Relaxed structures: SnPbZrTiO6

In SnPbZrTiO6, every Ti atom was replaced by Nb, Ru or Hf. Each began in the structure of SnPbZrTiO6, and the atoms and the lattice relaxed within its symmetry.

SnPbZrHfO6 (Imm2), held on the lattice of SnPbZrTiO6, relaxed in PBEsol (VASP):
{"group": "Imm2", "cell": {"a": 5.607, "b": 5.662, "c": 8.415}, "sites": [["Hf", "2a", 0, 0, 0.2143], ["O", "2a", 0, 0, 0.4807], ["O", "2a", 0, 0, 0.9833], ["O", "8e", 0.2445, 0.2576, 0.7621], ["Pb", "2b", 0, 0.5, 0.4438], ["Sn", "2b", 0, 0.5, 0.9266], ["Zr", "2a", 0, 0, 0.7126]]}
